Relaxed structures: In8Se5S3

In In8Se5S3, every In atom was replaced by Al or Ga. Each began in the structure of In8Se5S3, and the atoms and the lattice relaxed within its symmetry.

In8Se5S3 (P3m1), relaxed in PBE+D3(BJ) (VASP):
{"group": "P3m1", "cell": {"a": 3.978, "c": 32.8}, "sites": [["In", "1a", 0, 0, 0.2061], ["In", "1a", 0, 0, 0.2914], ["In", "1a", 0, 0, 0.702], ["In", "1a", 0, 0, 0.7872], ["In", "1b", "1/3", "2/3", 0.0431], ["In", "1b", "1/3", "2/3", 0.4622], ["In", "1b", "1/3", "2/3", 0.5474], ["In", "1b", "1/3", "2/3", 0.9581], ["S", "1b", "1/3", "2/3", 0.1717], ["S", "1b", "1/3", "2/3", 0.6677], ["S", "1c", "2/3", "1/3", 0.5816], ["Se", "1b", "1/3", "2/3", 0.3315], ["Se", "1b", "1/3", "2/3", 0.8273], ["Se", "1c", "2/3", "1/3", 0.0832], ["Se", "1c", "2/3", "1/3", 0.4219], ["Se", "1c", "2/3", "1/3", 0.9178]]}

Ga8Se5S3 (P3m1), relaxed in PBE+D3(BJ) (VASP) (doubtful):
{"group": "P3m1", "cell": {"a": 3.705, "c": 31.291}, "sites": [["Ga", "1a", 0, 0, 0.2098], ["Ga", "1a", 0, 0, 0.288], ["Ga", "1a", 0, 0, 0.7056], ["Ga", "1a", 0, 0, 0.7838], ["Ga", "1b", "1/3", "2/3", 0.0396], ["Ga", "1b", "1/3", "2/3", 0.4654], ["Ga", "1b", "1/3", "2/3", 0.5435], ["Ga", "1b", "1/3", "2/3", 0.9617], ["S", "1b", "1/3", "2/3", 0.1767], ["S", "1b", "1/3", "2/3", 0.6726], ["S", "1c", "2/3", "1/3", 0.5765], ["Se", "1b", "1/3", "2/3", 0.3265], ["Se", "1b", "1/3", "2/3", 0.8224], ["Se", "1c", "2/3", "1/3", 0.0783], ["Se", "1c", "2/3", "1/3", 0.4267], ["Se", "1c", "2/3", "1/3", 0.923]]}
